Relaxed structures: NbWO4

Films of NbWO4 with (100) faces were cut to different thicknesses. Each has the bulk's composition, and bare surfaces. Indices refer to the conventional cell of the ordered crystal (Cmmm). On the tetragonal axes of the simpler crystal in which Nb and W aren't told apart, (100) is of the type {110}. The in-plane lattice was held at the bulk's, and all atoms relaxed.

The (100) surface of NbWO4 (Cmmm), 3.5 Å film, relaxed in PBE (VASP):
6
Lattice="7.0993 0 0 0 2.7974 0 0 0 16.1003" pbc="T T F"
O 3.55 1.399 6.726
O 1.419 0 8.05
Nb 3.55 0 8.05
O 5.68 0 8.05
W 0 1.399 8.05
O 3.55 1.399 9.374

The (100) surface of NbWO4 (Cmmm), 7.0 Å film, relaxed in PBE (VASP):
12
Lattice="7.0993 0 0 0 2.7974 0 0 0 19.621" pbc="T T F"
O 3.55 1.399 6.342
Nb 3.55 0 7.679
O 1.407 0 7.93
O 5.692 0 7.93
W 0 1.399 8.425
O 3.55 1.399 9.321
O 0 1.399 10.3
W 3.55 1.399 11.196
O 2.142 0 11.691
O 4.957 0 11.691
Nb 0 0 11.942
O 0 1.399 13.279

The (100) surface of NbWO4 (Cmmm), 10.6 Å film, relaxed in PBE (VASP):
18
Lattice="7.0993 0 0 0 2.7974 0 0 0 23.1416" pbc="T T F"
O 3.55 1.399 6.628
O 1.438 0 7.829
O 5.662 0 7.829
Nb 3.55 0 7.941
W 0 1.399 8.169
O 3.55 1.399 9.51
O 0 1.399 10.024
Nb 0 0 11.571
O 2.042 0 11.571
O 5.057 0 11.571
W 3.55 1.399 11.571
O 0 1.399 13.117
O 3.55 1.399 13.632
W 0 1.399 14.973
Nb 3.55 0 15.2
O 1.438 0 15.313
O 5.662 0 15.313
O 3.55 1.399 16.514

The (100) surface of NbWO4 (Cmmm), 14.1 Å film, relaxed in PBE (VASP):
24
Lattice="7.0993 0 0 0 2.7974 0 0 0 26.6623" pbc="T T F"
O 3.55 1.399 6.488
O 1.406 0 7.848
Nb 3.55 0 7.803
O 5.693 0 7.848
W 0 1.399 8.299
O 3.55 1.399 9.356
O 0 1.399 10.14
W 3.55 1.399 11.387
O 2.035 0 11.481
O 5.064 0 11.481
Nb 0 0 11.762
O 0 1.399 13.286
O 3.55 1.399 13.376
Nb 3.55 0 14.901
O 1.514 0 15.182
O 5.585 0 15.182
W 0 1.399 15.275
O 3.55 1.399 16.522
O 0 1.399 17.306
W 3.55 1.399 18.364
O 2.144 0 18.814
O 4.956 0 18.814
Nb 0 0 18.859
O 0 1.399 20.174
